Crystal record: NbMoAl (Imma)

NbMoAl was modelled from NbVAl (Imma) by replacing V by Mo.

Method
r2SCAN: meta-GGA DFT (our DFT code), gave the structure
PBEsol: plane-wave DFT (our DFT code), relaxed for itself

Computing times, on virtual CPUs of a shared AMD EPYC server
Method | k-points | One run
r2SCAN (our DFT code) | 10×10×10 | 65 s on 1 CPU
PBEsol (our DFT code) | 10×10×10 | 33 s on 1 CPU
MS-PBEl (VASP) | 10×10×10 | not given
r2SCAN+rVV10 (VASP) | 10×10×10 | not given
HSE06 (our DFT code) | 8×8×8 | 53 s on 6 CPUs
One run is the wall time to compute the 6-atom cell from scratch, at fixed geometry with those k-points, plus any analysis of its bands, orbitals and charges, which differs between methods.

The plasma energy is the unscreened one, from the bands' slopes on the Fermi surface, which was sampled on a fine grid of its own, and not on the k-mesh. It is not the plasmon's energy, which is shifted by transitions between bands. Among metals that have been measured, Drude fits to optical data mostly come within 10% of such values for simple and noble metals. They are up to about 40% lower for transition metals and their compounds, and lower still for strongly correlated ones. The mean over directions is a root mean square. The resistivity is only the part that phonons cause in a perfect, ordered crystal, by the Boltzmann equation with harmonic phonons and no thermal expansion. In tests, half of 74 compounds measured 1.1 to 2 times r2SCAN's value, or 1.2 to 2.1 times PBEsol's, in part from their defects. A quarter measured more, carbides often several times as much, and a few about a third less than was computed. The mean over directions is the inverse of the mean conductivity, and is near a polycrystal's value.

Structure
The crystal is orthorhombic (Imma). Its primitive cell in POSCAR format:
NbMoAl
1.0
-2.5349 2.6206 3.7043
2.5349 -2.6206 3.7043
2.5349 2.6206 -3.7043
Al Mo Nb
2 2 2
Direct
0.5 0 0.5
0 0 0
0 0.5 0
0 0 0.5
0.378 0.628 0.75
0.622 0.372 0.25

Properties
Property | r2SCAN | PBEsol
Formation energy (eV/atom) | −0.200 | −0.154
Volume per atom (Å³) | 16.40 | 16.11
Resistivity from phonons at 300 K (mean over directions), in μΩ cm | 50.4 | 45.3
Drude plasma energy (mean over directions), in eV | 3.49 | 3.58

It has no band gap in r2SCAN, and the states at the Fermi level are mainly Nb d and Mo d. It has none in HSE06 either.

Stability
At 0 K, r2SCAN finds no imaginary vibration in a supercell of 384 atoms.